Crystal record: Na4H4TeSSe2 (Cm)

Na4H4TeSSe2 was built from Cs2H2SSe (P1) by replacing 50% of the S by Te in an ordered pattern, then replacing Cs by Na.

Method
Structure relaxed by r2SCAN in our DFT code. Relaxed separately: the hybrid HSE06 (VASP) and PBEsol (our DFT code).

Computing times, on virtual CPUs of a shared AMD EPYC server
Method | k-points | One run
r2SCAN (our DFT code) | 4×4×4 | 60 s on 1 CPU
PBEsol (our DFT code) | 4×4×4 | 39 s on 1 CPU
r2SCAN+D3(BJ)-ATM+SOC (our DFT code) | 4×4×4 | 82 s on 2 CPUs
HSE12s (our DFT code) | 3×3×3 | 1.8 min on 1 CPU
HSE06 (VASP) | 3×3×3 | not given
One run is the wall time to compute the 12-atom cell from scratch, at fixed geometry with those k-points, plus any analysis of its bands, orbitals and charges, which differs between methods. Semilocal runs correct the energies, forces and stresses of HSE12s (our DFT code) and HSE06 (VASP) for a coarse k-mesh, and a single run's time leaves them out.

Spin-orbit coupling is left out of the properties listed below, though the crystal holds Te. The formation energy's elemental references include the S8 molecule. The HSE06 k-mesh is coarse, which can put its gap about 0.05 eV off.

Structure
The crystal is monoclinic (Cm). Its primitive cell in fractional coordinates:
a, b, c = 6.316, 6.316, 6.894 Å; α, β, γ = 72.61°, 107.39°, 81.77°
H 0.8481 0.1477 0.3721
H 0.3481 0.6478 0.3721
H 0.4692 0.0266 0.1985
H 0.908 0.5878 0.097
Te 0.5226 0.9732 0.9924
S 0.0275 0.4683 0.014
Se 0.7538 0.2306 0.5148
Se 0.2652 0.742 0.5148
Na 0.0167 0.0132 0.0035
Na 0.4826 0.4791 0.0035
Na 0.7972 0.6986 0.5581
Na 0.2501 0.2458 0.4762

Properties
Property | Method and value
Band gap (eV) | r2SCAN gives 3.26, HSE06 gives 3.52, PBEsol gives 2.48
Formation energy (eV/atom) | r2SCAN gives −0.672, HSE06 gives −0.623, PBEsol gives −0.555
Volume per atom (Å³) | r2SCAN gives 20.18, HSE06 gives 20.58, PBEsol gives 19.57
Mean static permittivity | r2SCAN gives 8.5

In r2SCAN the gap is indirect; the valence edge is mainly Se p and Te p. Local-orbital LDA in the program SIESTA has no result, as its relaxation didn't settle in 14 steps. Local-orbital optB88-vdW in the program CP2K has no result, as its relaxation didn't settle in 14 steps.

Stability
At 0 K, r2SCAN finds no imaginary vibration at the zone centre, though PBEsol finds a vibration that is very soft or unstable.